Monoclinic In5Ga3As8 from first principles

This crystal was built from In5Ga3As8 (Pmm2; itself made from InAs by substitution) by rearranging the Ga and In atoms into a pattern of space group Pm.

Structure relaxed by r2SCAN in the program VASP. Also run on that structure: the hybrid HSE06 (VASP). Relaxed separately: PBEsol (VASP).

Computing times, on virtual CPUs of a shared Intel Xeon server
Method | k-points | One run
r2SCAN (VASP) | 6×3×2 | not given
r2SCAN (GPAW) | 6×3×2 | 6.8 min on 8 CPUs
PBEsol (VASP) | 6×3×2 | not given
LAK (VASP) | 6×3×2 | not given
SCAN+rVV10 (VASP) | 6×3×2 | not given
revPBE0 (VASP) | 4×2×1 | not given
HSE06 (VASP) | 4×2×1 | not given
One run is the wall time to compute the 16-atom cell from scratch, at fixed geometry with those k-points, plus any analysis of its bands, orbitals and charges, which differs between methods.

Property | r2SCAN | HSE06 | PBEsol
Band gap (eV) | 0.10 | 0.46 | 0.00
Formation energy (eV/atom) | −0.389 | n/a | −0.215
Volume per atom (Å³) | 26.30 | n/a | 26.14

The r2SCAN gap is so narrow that the bands may be crossed or inverted. revPBE0 typically makes a semiconductor's gap 0.6 eV too wide. The hybrid revPBE0 in the program VASP disagrees on the band gap, giving 1.04 eV. The tight-binding model GFN1-xTB has no result, as it failed a test of convergence.

At 0 K, the machine-learned potential SevenNet-l3i5 finds no imaginary vibration in a supercell of 32 atoms. In r2SCAN another ordering, of space group Pmm2, lies 5 meV/atom lower.

Monoclinic, Pm (No. 6), with a = 8.421 Å, b = 4.206 Å, c = 11.882 Å, β = 90.1°
Ga 1a (0.241, 0, 0.8657), 1b (0.995, 1/2, 0.6210), 1a (0.751, 0, 0.3755)
In 1a (0.749, 0, 0.8668), 1b (0.495, 1/2, 0.6205), 1a (0.242, 0, 0.3756), 1b (0.996, 1/2, 0.1211), 1b (0.497, 1/2, 0.1197)
As 1a (0.006, 0, 0.9903), 1a (0.485, 0, 0.9854), 1b (0.234, 1/2, 0.7474), 1b (0.757, 1/2, 0.7384), 1a (0.507, 0, 0.4905), 1a (0.987, 0, 0.5045), 1b (0.748, 1/2, 0.2578), 1b (0.246, 1/2, 0.2476)